KLi2Sb (R-3m)

This crystal was modelled from KLi2P (R-3m) by replacing P by Sb.

VASP relaxed the cell in PBEsol, with PBE PAW potentials (Li_sv, K_sv, Sb), a 520 eV cutoff, Gaussian smearing of 0.02 eV. A copy was also relaxed with the hybrid HSE06 (VASP) and the machine-learned potential PET-OMAD-S+D3(BJ).

Computing times, on virtual CPUs of a shared AMD EPYC server
Method | k-points | One run
PBEsol (VASP) | 8×8×8 | not given
r2SCAN (VASP) | 8×8×8 | not given
TASK (GPAW) | 8×8×8 | 3.8 min on 2 CPUs
HSE06 (VASP) | 4×4×4 | not given
r2SCAN0 (VASP) | 4×4×4 | not given
PET-OMAD-S+D3(BJ) | n/a | under 1 s on 1 CPU
One run is the wall time to compute the 4-atom cell from scratch, at fixed geometry with those k-points, plus any analysis of its bands, orbitals and charges, which differs between methods. Semilocal runs correct the energies, forces and stresses of HSE06 (VASP) and r2SCAN0 (VASP) for a coarse k-mesh, and a single run's time leaves them out.

Spin-orbit coupling is left out of the properties listed below, though the crystal holds Sb. The HSE06 k-mesh is coarse, which can put its gap about 0.05 eV off.

The crystal is trigonal (R-3m). Its primitive cell in POSCAR format:
KLi2Sb
1.0
4.7235 0 0
-2.3617 -4.0907 0
0 2.7271 -5.6221
Li Sb K
2 1 1
Direct
0.8081 0.6163 0.4244
0.1919 0.3837 0.5756
0.5 0 0.5
0 0 0

Property | Method and value
Band gap (eV) | PBEsol gives 0.62, HSE06 gives 1.18
Formation energy (eV/atom) | PBEsol gives −0.560, HSE06 gives −0.648, PET-OMAD-S+D3(BJ) gives −0.588
Volume per atom (Å³) | PBEsol gives 27.16, HSE06 gives 27.90, PET-OMAD-S+D3(BJ) gives 24.36
Bulk modulus (GPa) | PBEsol gives 17
Harmonic-mean electron mass (m_e) | PBEsol gives 0.191, HSE06 gives 0.226
Harmonic-mean hole mass (m_e) | PBEsol gives 0.29, HSE06 gives 0.32

In PBEsol the gap is direct; the valence edge is mainly Sb p; the conduction edge is mainly Sb s and K s. TASK in the program GPAW disagrees on the band gap, giving 2.42 eV. r2SCAN0 typically makes a semiconductor's gap 0.7 eV too wide. The hybrid r2SCAN0 in the program VASP disagrees on the band gap, giving 2.05 eV.

At 0 K, PBEsol finds no imaginary vibration at the zone centre, though PET-OMAD-S+D3(BJ) finds almost no stiffness against one strain.